Crystal record: Pt4ZrS5Se5 (P3m1)

Pt4ZrS5Se5 was derived from Hf4ZrS5Se5 (P3m1; itself made from HfSe2 by substitution) by replacing Hf by Pt.

How was it computed?
Our DFT code relaxed the cell in r2SCAN+D3(BJ), with our DFT code's soft PAW datasets, plane waves to 500 eV, Gaussian smearing of 0.1 eV. That geometry also served for the hybrid HSE06+D3(BJ) (our DFT code) and the hybrid HISS (our DFT code). A copy was also relaxed with rVV10 (our DFT code).

Computing times, on virtual CPUs of a shared AMD EPYC server
Method | k-points | One run
r2SCAN+D3(BJ) (our DFT code) | 10×10×1 | 85 s on 1 CPU
r2SCAN+D3(BJ) (GPAW) | 10×10×1 | not given
rVV10 (our DFT code) | 10×10×1 | 52 s on 1 CPU
r2SCAN (our DFT code) | 10×10×1 | 51 s on 1 CPU
MS-PBEl (VASP) | 10×10×1 | not given
HISS (our DFT code) | 6×6×1 | 1.8 min on 2 CPUs
HSE06+D3(BJ) (our DFT code) | 10×10×1 | 71 s on 8 CPUs
HSE06+D3(BJ) (VASP) | 10×10×1 | not given
One run is the wall time to compute the 15-atom cell from scratch, at fixed geometry with those k-points, plus any analysis of its bands, orbitals and charges, which differs between methods. HSE06+D3(BJ) (VASP) takes its exact exchange from every second k-point along each axis.

Spin-orbit coupling is left out of the properties listed below, though the crystal holds Pt. The formation energy's elemental references include the S8 molecule. HISS is a doubly range-separated hybrid on PBE, with exact exchange only at middle range. The density of states is a broadened average over interpolated bands, and can be 20% or more from the value at the Fermi level itself.

What does the calculation predict?
Property | Method and value
Band gap (eV) | r2SCAN+D3(BJ) gives 0.19, HSE06+D3(BJ) gives 0.38, rVV10 gives 0.00, HISS gives 0.57
Formation energy (eV/atom) | r2SCAN+D3(BJ) gives −0.716, rVV10 gives −0.616
Volume per atom (Å³) | r2SCAN+D3(BJ) gives 20.68, rVV10 gives 21.33
Density of states within 0.4 eV of E_F (states/eV per atom) | rVV10 gives 0.22

Where are the atoms?
The crystal is trigonal (P3m1). Its primitive cell in POSCAR format:
Pt4ZrS5Se5
1.0
3.6486 0 0
-1.8243 3.1598 0
0 0 26.9038
S Se Zr Pt
5 5 1 4
Direct
0.3333 0.6667 0.0534
0.6667 0.3333 0.3478
0.6667 0.3333 0.5397
0.3333 0.6667 0.4351
0.6667 0.3333 0.7593
0.6667 0.3333 0.1506
0.3333 0.6667 0.25
0.3333 0.6667 0.6542
0.6667 0.3333 0.9599
0.3333 0.6667 0.8528
0 0 0.5929
0 0 0.009
0 0 0.2003
0 0 0.3913
0 0 0.8039